Relaxed structures: LiMnO4

In LiMnO4, every Mn atom was replaced by Tc or Re. Each began in the structure of LiMnO4, and the atoms and the lattice relaxed within its symmetry.

LiMnO4 (Cmcm), relaxed in HSE06 (VASP):
{"group": "Cmcm", "cell": {"a": 5.478, "b": 8.39, "c": 6.519}, "sites": [["Li", "4a", 0, 0, 0], ["Mn", "4c", 0, 0.3527, 0.75], ["O", "8f", 0, 0.2446, 0.5532], ["O", "8g", 0.2389, 0.4625, 0.75]]}

LiMnO4 (Cmcm), relaxed in PBEsol (VASP):
{"group": "Cmcm", "cell": {"a": 5.442, "b": 8.311, "c": 6.334}, "sites": [["Li", "4a", 0, 0, 0], ["Mn", "4c", 0, 0.3572, 0.75], ["O", "8f", 0, 0.247, 0.5444], ["O", "8g", 0.2432, 0.4694, 0.75]]}

LiMnO4 (Cmcm), relaxed in r2SCAN (VASP):
{"group": "Cmcm", "cell": {"a": 5.467, "b": 8.267, "c": 6.252}, "sites": [["Li", "4a", 0, 0, 0], ["Mn", "4c", 0, 0.3587, 0.75], ["O", "8f", 0, 0.2482, 0.5418], ["O", "8g", 0.2419, 0.4715, 0.75]]}

LiMnO4 (Cmcm), relaxed in BLYP (SIESTA):
{"group": "Cmcm", "cell": {"a": 5.585, "b": 8.582, "c": 6.713}, "sites": [["Li", "4a", 0, 0, 0], ["Mn", "4c", 0, 0.3535, 0.75], ["O", "8f", 0, 0.2449, 0.5531], ["O", "8g", 0.2411, 0.4636, 0.75]]}

LiTcO4 (Cmcm), relaxed in PBEsol (VASP) (doubtful: two programs disagree under PBEsol):
{"group": "Cmcm", "cell": {"a": 5.706, "b": 8.548, "c": 6.423}, "sites": [["Li", "4a", 0, 0, 0], ["O", "8f", 0, 0.2394, 0.5343], ["O", "8g", 0.2461, 0.4712, 0.75], ["Tc", "4c", 0, 0.3541, 0.75]]}

LiTcO4 (Cmcm), relaxed in r2SCAN (VASP) (doubtful: two programs disagree under PBEsol):
{"group": "Cmcm", "cell": {"a": 5.71, "b": 8.513, "c": 6.333}, "sites": [["Li", "4a", 0, 0, 0], ["O", "8f", 0, 0.2406, 0.5314], ["O", "8g", 0.2456, 0.4734, 0.75], ["Tc", "4c", 0, 0.3556, 0.75]]}

LiTcO4 (Cmcm), relaxed in BLYP (SIESTA):
{"group": "Cmcm", "cell": {"a": 5.883, "b": 8.819, "c": 6.821}, "sites": [["Li", "4a", 0, 0, 0], ["O", "8f", 0, 0.2356, 0.5421], ["O", "8g", 0.2443, 0.4654, 0.75], ["Tc", "4c", 0, 0.3496, 0.75]]}

LiTcO4 (Cmcm), held on the lattice of LiMnO4, relaxed in HSE06 (VASP):
{"group": "Cmcm", "cell": {"a": 5.477, "b": 8.391, "c": 6.517}, "sites": [["Li", "4a", 0, 0, 0], ["O", "8f", 0, 0.2405, 0.5387], ["O", "8g", 0.2489, 0.0263, 0.25], ["Tc", "4c", 0, 0.3544, 0.75]]}

LiTcO4 (Cmcm), held on the lattice of LiMnO4, relaxed in PBEsol (VASP):
{"group": "Cmcm", "cell": {"a": 5.442, "b": 8.311, "c": 6.334}, "sites": [["Li", "4a", 0, 0, 0], ["O", "8f", 0, 0.2431, 0.5292], ["O", "8g", 0.2454, 0.0193, 0.25], ["Tc", "4c", 0, 0.3583, 0.75]]}

LiTcO4 (Cmcm), held on the lattice of LiMnO4, relaxed in r2SCAN (VASP):
{"group": "Cmcm", "cell": {"a": 5.466, "b": 8.268, "c": 6.253}, "sites": [["Li", "4a", 0, 0, 0], ["O", "8f", 0, 0.2439, 0.5264], ["O", "8g", 0.2468, 0.0178, 0.25], ["Tc", "4c", 0, 0.3592, 0.75]]}

LiTcO4 (Cmcm), held on the lattice of LiMnO4, relaxed in BLYP (SIESTA):
{"group": "Cmcm", "cell": {"a": 5.585, "b": 8.582, "c": 6.711}, "sites": [["Li", "4a", 0, 0, 0], ["O", "8f", 0, 0.2398, 0.5372], ["O", "8g", 0.2456, 0.0249, 0.25], ["Tc", "4c", 0, 0.3545, 0.75]]}
